MgHf11Si8 (P4/m)

MgHf11Si8 was modelled from MgTi11Si8 (P4/m; itself made from ScHf5Si4 by substitution) by replacing Ti by Hf.

The geometry is from PBE (GPAW, 550 eV cutoff) under symmetry constraints. Values from the machine-learned potential PET-OMat-S follow a separate relaxation.

Computing times, on virtual CPUs of a shared server
Method | k-points | One run
PBE (GPAW) | 4×4×4 | 3.4 min on 8 CPUs
PET-OMat-S | n/a | under 1 s on 1 CPU
One run is the wall time to compute the 20-atom cell from scratch, at fixed geometry with those k-points, plus any analysis of its bands, orbitals and charges, which differs between methods.

The density of states is a broadened average over interpolated bands, and can be 20% or more from the value at the Fermi level itself.

The crystal is tetragonal (P4/m). Its primitive cell in POSCAR format:
MgHf11Si8
1.0
-7.0022 0 0
0 -7.0022 0
0 0 7.4065
Mg Si Hf
1 8 11
Direct
0.5 0.5 0
0.1201 0.6245 0
0.8799 0.3755 0
0.6245 0.8799 0
0.3755 0.1201 0
0.1252 0.6246 0.5
0.8748 0.3754 0.5
0.6246 0.8748 0.5
0.3754 0.1252 0.5
0.6737 0.172 0.2503
0.3263 0.828 0.2503
0.172 0.3263 0.2503
0.828 0.6737 0.2503
0 0 0
0.5 0.5 0.5
0.6737 0.172 0.7497
0.3263 0.828 0.7497
0.172 0.3263 0.7497
0.828 0.6737 0.7497
0 0 0.5

Property | Method and value
Formation energy (eV/atom) | PBE gives −0.741, PET-OMat-S gives −0.744
Volume per atom (Å³) | PBE gives 18.16, PET-OMat-S gives 18.04
Bulk modulus (GPa) | PET-OMat-S gives 136
Density of states within 0.4 eV of E_F (states/eV per atom) | PBE gives 0.58

It has no band gap in PBE, and the states at the Fermi level are mainly Hf d.

At 0 K, PET-OMat-S finds no imaginary vibration in a supercell of 80 atoms.